Computed properties of LaYAs2Te2 (Pmc21)

This crystal was modelled from YAsTe (Pnma) by making a 1 + 1 superlattice of Y and La (001) planes ({100} on the underlying tetragonal axes).

Structure relaxed by r2SCAN in the program VASP. Relaxed separately: PBEsol (VASP), the machine-learned potential PET-MAD-S 1.6 and MS-PBEl (VASP).

Computing times, on virtual CPUs of a shared AMD EPYC server
Method | k-points | One run
r2SCAN (VASP) | 6×6×2 | 2.7 min on 8 CPUs
PBEsol (VASP) | 6×6×2 | 3.7 min on 4 CPUs
r2SCAN+rVV10 (VASP) | 6×6×2 | 62 min on 2 CPUs
MS-PBEl (VASP) | 6×6×2 | 3.2 min on 8 CPUs
HSE06 (VASP) | 4×4×1 | 9.2 min on 16 CPUs
PET-MAD-S 1.6 | n/a | under 1 s on 1 CPU
One run is the wall time to compute the 12-atom cell from scratch, at fixed geometry with those k-points, plus any analysis of its bands, orbitals and charges, which differs between methods. Semilocal runs correct the energies, forces and stresses of HSE06 (VASP) for a coarse k-mesh, and a single run's time leaves them out.

MS-PBEl is a meta-GGA “made simple”, meant for molecules on metals.

The crystal is orthorhombic (Pmc21). Its primitive cell in extended XYZ format, in Å:
12
Lattice="0 4.1239 0 0 0 4.2556 18.7636 0 0" pbc="T T T"
As 18.752 3.093 2.957
As 0.145 1.031 1.377
As 9.527 1.031 0.751
As 9.37 3.093 3.426
La 16.331 3.093 0.966
La 6.949 3.093 1.162
Y 2.45 1.031 3.311
Y 11.831 1.031 3.072
Te 12.829 3.093 0.961
Te 5.785 1.031 3.286
Te 15.167 1.031 3.097
Te 3.447 3.093 1.167

Method | Formation energy (eV/atom) | Volume per atom (Å³) | Bulk modulus (GPa)
r2SCAN | −1.397 | 27.44 | n/a
PBEsol | −1.226 | 26.01 | n/a
PET-MAD-S 1.6 | −1.407 | 27.61 | 56
MS-PBEl | −1.264 | 27.14 | n/a

It has no band gap in r2SCAN.

At 0 K, PET-MAD-S 1.6 finds no imaginary vibration in a supercell of 48 atoms.